Relaxed structures: NbWTe4

One point defect at a time was put into NbWTe4: Nb vacancy; Te vacancy (next to 3 W); Nb-on-Te antisite (next to 3 Nb). The perfect cell has 24 atoms. Its lattice was held, and the atoms relaxed.

A neutral Nb-on-Te antisite (next to 3 Nb) in NbWTe4 (P-6m2), 24-atom cell, relaxed in rev-vdW-DF2 (VASP):
24
Lattice="7.2017 0 0 -3.6009 6.2369 0 0 0 13.888" pbc="T T T"
Nb 1.798 5.212 0.012
Nb -1.803 5.384 0.067
Te 5.391 1.001 1.883
Te 0.005 4.154 1.91
Te 3.593 4.164 1.909
Nb 1.811 1.908 2.036
Te 0.018 2.012 5.116
Te 3.55 2.012 5.116
Te 1.786 5.138 5.101
Te -1.815 5.153 5.111
W 1.784 0.97 6.939
W 5.386 0.974 6.889
W -0.011 4.105 6.899
W 3.583 4.105 6.899
Te -0.03 2.026 8.703
Te 3.599 2.026 8.702
Te -1.815 5.121 8.715
Te 1.786 5.143 8.707
Te 1.796 1.011 11.875
Te 5.399 0.99 12.032
Te -0.044 4.148 12.112
Te 3.638 4.153 12.108
Nb 0.123 1.962 13.884
Nb 3.474 1.969 13.877
